Crystal record: Ba2NiPdO6 (P-3m1)

Ba2NiPdO6 was built from BaNiO3 (P63/mmc) by replacing 50% of the Ni by Pd in an ordered pattern.

Method
Structure relaxed by r2SCAN in our DFT code. Also run on that structure: the hybrid HSE06 (VASP). Relaxed separately: PBEsol (VASP).

Computing times, on virtual CPUs of a shared AMD EPYC server
Method | k-points | One run
r2SCAN (our DFT code) | 6×6×6 | 37 s on 1 CPU
PBEsol (VASP) | 6×6×6 | not given
r2SCAN+rVV10 (our DFT code) | 6×6×6 | 27 s on 1 CPU
TASK (GPAW) | 6×6×6 | not given
TASK (VASP) | 6×6×6 | not given
DSH (our DFT code) | 3×3×3 | 41 s on 1 CPU
HSE06 (VASP) | 3×3×3 | not given
HSE06+BSE (VASP) | 5×5×6 | not given
One run is the wall time to compute the 10-atom cell from scratch, at fixed geometry with those k-points, plus any analysis of its bands, orbitals and charges, which differs between methods. One run of DSH (our DFT code) leaves out the run for its permittivity. The time of a method with +BSE in its name includes its semilocal bands and screening, but not the run whose gap it borrows.

A machine-learned potential finds that this structure, once disturbed, distorts and gains at least 6 meV per atom. The properties listed below are for a state with no moment on Ni.

Structure
data_Ba2NiPdO6
_symmetry_space_group_name_H-M 'P-3m1'
_symmetry_Int_Tables_number 164
_cell_length_a 5.678
_cell_length_b 5.678
_cell_length_c 5.043
_cell_angle_alpha 90
_cell_angle_beta 90
_cell_angle_gamma 120
loop_
_atom_site_label
_atom_site_fract_x
_atom_site_fract_y
_atom_site_fract_z
O1 0.2998 0.1499 0.2688
Pd1 0 0 0
Ni1 0 0 0.5
Ba1 0.3333 0.6667 0.2764

Properties
Property | Method and value
Band gap (eV) | r2SCAN gives 1.52, HSE06 gives 3.03, PBEsol gives 0.95
Formation energy (eV/atom) | r2SCAN gives −1.797, PBEsol gives −1.695
Volume per atom (Å³) | r2SCAN gives 14.08, PBEsol gives 13.76
Harmonic-mean electron mass (m_e) | PBEsol gives 2.529
Long-wavelength refractive index | r2SCAN gives 2.33

In r2SCAN the gap is indirect; the valence edge is mainly O p; the conduction edge is mainly Ni d and O p. The hybrid DSH in our DFT code disagrees on the band gap, giving 4.47 eV. TASK in the program GPAW disagrees on the harmonic-mean electron mass, giving 3.212 m_e. Excitons were added by the Bethe-Salpeter equation (HSE06+BSE, in VASP), on r2SCAN bands moved rigidly to the gap of HSE06. In tests, such excitons' binding energies lay 10 to 90% above those of published calculations. The ions are held still. In a polar crystal their screening weakens the real binding, at times severalfold if it is well under 1 eV. HSE06's gap is often 1 to 3 eV too narrow in a wide-gap crystal, and about 1 eV in a thin film, which puts the excitons too low by as much, and an index up to 15% too high. In HSE06+BSE, the lowest direct exciton's binding energy is 1.54 eV and the lowest bright exciton's energy is 2.70 eV. The binding energy counts from the smallest direct gap, and that exciton is dark or weak.

Stability
At 0 K, r2SCAN finds no imaginary vibration at the zone centre, though PBEsol finds almost no stiffness against one strain.